Relaxed structures: MgZn2S3

In MgZn2S3, every S atom was replaced by O, Se or Te. Each began in the structure of MgZn2S3, and the atoms and the lattice relaxed within its symmetry.

MgZn2O3 (P3m1), relaxed in PBEsol (VASP):
{"group": "P3m1", "cell": {"a": 3.236, "c": 15.7}, "sites": [["Mg", "1a", 0, 0, 0.832], ["Mg", "1c", "2/3", "1/3", 0.6643], ["O", "1a", 0, 0, 0.2927], ["O", "1a", 0, 0, 0.9581], ["O", "1b", "1/3", "2/3", 0.1257], ["O", "1b", "1/3", "2/3", 0.6261], ["O", "1c", "2/3", "1/3", 0.4596], ["O", "1c", "2/3", "1/3", 0.7907], ["Zn", "1a", 0, 0, 0.1666], ["Zn", "1b", "1/3", "2/3", 0.0001], ["Zn", "1b", "1/3", "2/3", 0.5007], ["Zn", "1c", "2/3", "1/3", 0.3335]]}

MgZn2Se3 (P3m1), relaxed in PBEsol (VASP):
{"group": "P3m1", "cell": {"a": 4.047, "c": 19.981}, "sites": [["Mg", "1a", 0, 0, 0.8388], ["Mg", "1c", "2/3", "1/3", 0.6621], ["Se", "1a", 0, 0, 0.2917], ["Se", "1a", 0, 0, 0.9676], ["Se", "1b", "1/3", "2/3", 0.1303], ["Se", "1b", "1/3", "2/3", 0.6148], ["Se", "1c", "2/3", "1/3", 0.4533], ["Se", "1c", "2/3", "1/3", 0.7906], ["Zn", "1a", 0, 0, 0.1694], ["Zn", "1b", "1/3", "2/3", 0.0077], ["Zn", "1b", "1/3", "2/3", 0.4927], ["Zn", "1c", "2/3", "1/3", 0.3309]]}

MgZn2Te3 (P3m1), relaxed in PBEsol (VASP):
{"group": "P3m1", "cell": {"a": 4.361, "c": 21.626}, "sites": [["Mg", "1a", 0, 0, 0.8404], ["Mg", "1c", "2/3", "1/3", 0.6621], ["Te", "1a", 0, 0, 0.2915], ["Te", "1a", 0, 0, 0.9693], ["Te", "1b", "1/3", "2/3", 0.131], ["Te", "1b", "1/3", "2/3", 0.6128], ["Te", "1c", "2/3", "1/3", 0.452], ["Te", "1c", "2/3", "1/3", 0.7906], ["Zn", "1a", 0, 0, 0.17], ["Zn", "1b", "1/3", "2/3", 0.009], ["Zn", "1b", "1/3", "2/3", 0.491], ["Zn", "1c", "2/3", "1/3", 0.3304]]}

MgZn2Se3 (P3m1), held on the lattice of MgZn2S3, relaxed in PBEsol (VASP):
{"group": "P3m1", "cell": {"a": 3.85, "c": 18.977}, "sites": [["Mg", "1a", 0, 0, 0.8393], ["Mg", "1c", "2/3", "1/3", 0.6633], ["Se", "1a", 0, 0, 0.2918], ["Se", "1a", 0, 0, 0.9671], ["Se", "1b", "1/3", "2/3", 0.13], ["Se", "1b", "1/3", "2/3", 0.6153], ["Se", "1c", "2/3", "1/3", 0.4535], ["Se", "1c", "2/3", "1/3", 0.7907], ["Zn", "1a", 0, 0, 0.1689], ["Zn", "1b", "1/3", "2/3", 0.0069], ["Zn", "1b", "1/3", "2/3", 0.4926], ["Zn", "1c", "2/3", "1/3", 0.3305]]}
